Computed properties of Fe6Zn2CSe (P4/mmm)

Fe6Zn2CSe was built from Mn6Zn2CSe (P4/mmm; itself made from Mn3ZnN by substitution) by replacing Mn by Fe.

How was it computed?
Structure relaxed by PBEsol in the program VASP. Relaxed separately: the machine-learned potential MACE-MPA-0.

Computing times, on virtual CPUs of a shared server
Method | k-points | One run
PBEsol (VASP) | 8×8×4 | 2.4 min on 6 CPUs
MACE-MPA-0 | n/a | under 1 s on 1 CPU
One run is the wall time to compute the 10-atom cell from scratch, at fixed geometry with those k-points, plus any analysis of its bands, orbitals and charges, which differs between methods.

A machine-learned potential finds that this structure, once disturbed, distorts and gains at least 359 meV per atom. The density of states is a broadened average over interpolated bands, and can be 20% or more from the value at the Fermi level itself. The formation energy's elemental references include diamond-cubic C. The spins were started parallel, and another order may lie lower.

What does the calculation predict?
Formation energy (eV/atom): PBEsol gives 0.465, MACE-MPA-0 gives 0.504
Spin moment per atom (μB): PBEsol gives 1.15
Volume per atom (Å³): PBEsol gives 13.20, MACE-MPA-0 gives 13.49
Density of states at E_F (states/eV per atom): PBEsol gives 0.83

It has no band gap in PBEsol, and the states at the Fermi level are mainly Fe d.

What is known of its stability?
At 0 K, MACE-MPA-0 finds it unstable, with imaginary vibration at the zone centre (down to 204i cm⁻¹). In PBEsol it is unstable against its elements.

Where are the atoms?
data_Fe6Zn2CSe
_symmetry_space_group_name_H-M 'P4/mmm'
_symmetry_Int_Tables_number 123
_cell_length_a 4.084
_cell_length_b 4.084
_cell_length_c 7.917
_cell_angle_alpha 90
_cell_angle_beta 90
_cell_angle_gamma 90
loop_
_atom_site_label
_atom_site_fract_x
_atom_site_fract_y
_atom_site_fract_z
C1 0.5 0.5 0.5
Fe1 0 0.5 0
Fe2 0.5 0.5 0.2777
Fe3 0 0.5 0.5
Zn1 0 0 0.2584
Se1 0.5 0.5 0